Crystal record: AlGaV2Se8 (C2)

This crystal was built from GaVSe4 (I-4; itself made from GeS2 by substitution) by replacing 50% of the Ga by Al in an ordered pattern.

The geometry is from PBEsol (420 eV cutoff) under symmetry constraints. Single-point runs followed with the hybrid PBE0 and r2SCAN. Values from the machine-learned potential PET-MAD-S 1.6 follow a separate relaxation.

Computing times, on virtual CPUs of a shared Intel Xeon (Granite Rapids) server
Method | k-points | One run
PBEsol | 4×4×3 | 3.9 min on 1 CPU
r2SCAN | 4×4×3 | 3 min on 1 CPU
PBE0 | 2×2×2 | 14 min on 1 CPU
PET-MAD-S 1.6 | n/a | under 1 s on 1 CPU
One run is the wall time to compute the 12-atom cell from scratch, at fixed geometry with those k-points, plus any analysis of its bands, orbitals and charges, which differs between methods.

Property | Method and value
Band gap (eV) | PBEsol gives 0.11, PBE0 gives 1.59, r2SCAN gives 0.37
Formation energy (eV/atom) | PBEsol gives −0.454, PET-MAD-S 1.6 gives −0.640
Volume per atom (Å³) | PBEsol gives 25.15, PET-MAD-S 1.6 gives 27.04
Bulk modulus (GPa) | PET-MAD-S 1.6 gives 17
Harmonic-mean electron mass (m_e) | r2SCAN gives 0.641

The PBEsol gap is so narrow that the bands may be crossed or inverted.

At 0 K, PET-MAD-S 1.6 finds no imaginary vibration in a supercell of 48 atoms.

The crystal is monoclinic (C2). Its primitive cell in POSCAR format:
AlGaV2Se8
1.0
-2.7251 -2.7261 -5.0773
-2.7251 -2.7261 5.0773
-5.4518 5.4538 0
V Al Ga Se
2 1 1 8
Direct
0.0007 0.0009 0.0013
0.4991 0.4993 0.4987
0.4985 0.0015 0.25
0.002 0.498 0.75
0.3702 0.1276 0.9869
0.8683 0.6282 0.4875
0.395 0.6363 0.7471
0.8898 0.1315 0.2502
0.8718 0.6317 0.0125
0.3724 0.1298 0.5131
0.3685 0.6102 0.2498
0.8637 0.105 0.7529

Al has 4 Se at 2.41 Å; V has 4 Se at 2.28 Å; Ga has 4 Se at 2.42 to 2.43 Å.